Relaxed structures: Hf2TiCN2

One point defect at a time was put into Hf2TiCN2: N-on-C antisite; Ti vacancy; Hf vacancy. The perfect cell has 24 atoms. Its lattice was held, and the atoms relaxed.

A neutral N-on-C antisite in Hf2TiCN2 (P-3m1), 24-atom cell, relaxed in r2SCAN (VASP):
{"group": "P-3m1", "cell": {"a": 6.347, "c": 7.697}, "sites": [["C", "3f", 0, 0.5, 0.5], ["Hf", "2d", "1/3", "2/3", 0.3272], ["Hf", "6i", 0.1678, 0.3355, 0.6733], ["N", "1b", 0, 0, 0.5], ["N", "2d", "1/3", "2/3", 0.8423], ["N", "6i", 0.1659, 0.3317, 0.1566], ["Ti", "1a", 0, 0, 0], ["Ti", "3e", 0, 0.5, 0]]}

A neutral N-on-C antisite in Hf2TiCN2 (P-3m1), 24-atom cell, relaxed in PBEsol (VASP):
{"group": "P-3m1", "cell": {"a": 6.31, "c": 7.647}, "sites": [["C", "3f", 0, 0.5, 0.5], ["Hf", "2d", "1/3", "2/3", 0.3264], ["Hf", "6i", 0.1675, 0.3349, 0.6737], ["N", "1b", 0, 0, 0.5], ["N", "2d", "1/3", "2/3", 0.8437], ["N", "6i", 0.1661, 0.3322, 0.1552], ["Ti", "1a", 0, 0, 0], ["Ti", "3e", 0, 0.5, 0]]}

A neutral Ti vacancy in Hf2TiCN2 (P-3m1), 24-atom cell, relaxed in r2SCAN (VASP):
{"group": "P-3m1", "cell": {"a": 6.347, "c": 7.697}, "sites": [["C", "1b", 0, 0, 0.5], ["C", "3f", 0, 0.5, 0.5], ["Hf", "2d", "1/3", "2/3", 0.3347], ["Hf", "6i", 0.1641, 0.3281, 0.6803], ["N", "2d", "1/3", "2/3", 0.8455], ["N", "6i", 0.1752, 0.3503, 0.1625], ["Ti", "3e", 0, 0.5, 0]]}

A neutral Hf vacancy in Hf2TiCN2 (P-3m1), 24-atom cell, relaxed in r2SCAN (VASP):
{"group": "P3m1", "cell": {"a": 6.347, "c": 7.697}, "sites": [["C", "1b", "1/3", "2/3", 0.5014], ["C", "3d", 0.343, 0.1715, 0.4933], ["Hf", "1c", "2/3", "1/3", 0.3222], ["Hf", "3d", 0.1637, 0.3274, 0.3378], ["Hf", "3d", 0.5015, 0.003, 0.6705], ["N", "1a", 0, 0, 0.1546], ["N", "1c", "2/3", "1/3", 0.8404], ["N", "3d", 0.0017, 0.5008, 0.1546], ["N", "3d", 0.1744, 0.3489, 0.8561], ["Ti", "1b", "1/3", "2/3", 0.0057], ["Ti", "3d", 0.3177, 0.1589, 0.9885]]}

A neutral Hf vacancy in Hf2TiCN2 (P-3m1), 24-atom cell, relaxed in PBEsol (VASP):
{"group": "P3m1", "cell": {"a": 6.31, "c": 7.647}, "sites": [["C", "1b", "1/3", "2/3", 0.5011], ["C", "3d", 0.3412, 0.1706, 0.4946], ["Hf", "1c", "2/3", "1/3", 0.3221], ["Hf", "3d", 0.1641, 0.3282, 0.3359], ["Hf", "3d", 0.5012, 0.0023, 0.6714], ["N", "1a", 0, 0, 0.1531], ["N", "1c", "2/3", "1/3", 0.842], ["N", "3d", 0.0008, 0.5004, 0.154], ["N", "3d", 0.1735, 0.3469, 0.8559], ["Ti", "1b", "1/3", "2/3", 0.0058], ["Ti", "3d", 0.3187, 0.1593, 0.9892]]}
